Relaxed structures: YLu2Au3

In YLu2Au3, every Au atom was replaced by Cu, Ag or Hg. Each began in the structure of YLu2Au3, and the atoms and the lattice relaxed within its symmetry.

YLu2Cu3 (P4/mmm), relaxed in PBEsol (VASP):
{"group": "P4/mmm", "cell": {"a": 3.377, "c": 10.061}, "sites": [["Cu", "1d", 0.5, 0.5, 0.5], ["Cu", "2h", 0.5, 0.5, 0.1761], ["Lu", "2g", 0, 0, 0.3362], ["Y", "1a", 0, 0, 0]]}

YLu2Ag3 (P4/mmm), relaxed in PBEsol (VASP):
{"group": "P4/mmm", "cell": {"a": 3.543, "c": 10.522}, "sites": [["Ag", "1d", 0.5, 0.5, 0.5], ["Ag", "2h", 0.5, 0.5, 0.175], ["Lu", "2g", 0, 0, 0.3359], ["Y", "1a", 0, 0, 0]]}

YLu2Hg3 (P4/mmm), relaxed in PBEsol (VASP):
{"group": "P4/mmm", "cell": {"a": 3.615, "c": 10.864}, "sites": [["Hg", "1d", 0.5, 0.5, 0.5], ["Hg", "2h", 0.5, 0.5, 0.173], ["Lu", "2g", 0, 0, 0.3358], ["Y", "1a", 0, 0, 0]]}

YLu2Cu3 (P4/mmm), held on the lattice of YLu2Au3, relaxed in r2SCAN (VASP):
{"group": "P4/mmm", "cell": {"a": 3.54, "c": 10.559}, "sites": [["Cu", "1d", 0.5, 0.5, 0.5], ["Cu", "2h", 0.5, 0.5, 0.1782], ["Lu", "2g", 0, 0, 0.3364], ["Y", "1a", 0, 0, 0]]}

YLu2Cu3 (P4/mmm), held on the lattice of YLu2Au3, relaxed in PBEsol (VASP):
{"group": "P4/mmm", "cell": {"a": 3.513, "c": 10.442}, "sites": [["Cu", "1d", 0.5, 0.5, 0.5], ["Cu", "2h", 0.5, 0.5, 0.177], ["Lu", "2g", 0, 0, 0.3362], ["Y", "1a", 0, 0, 0]]}
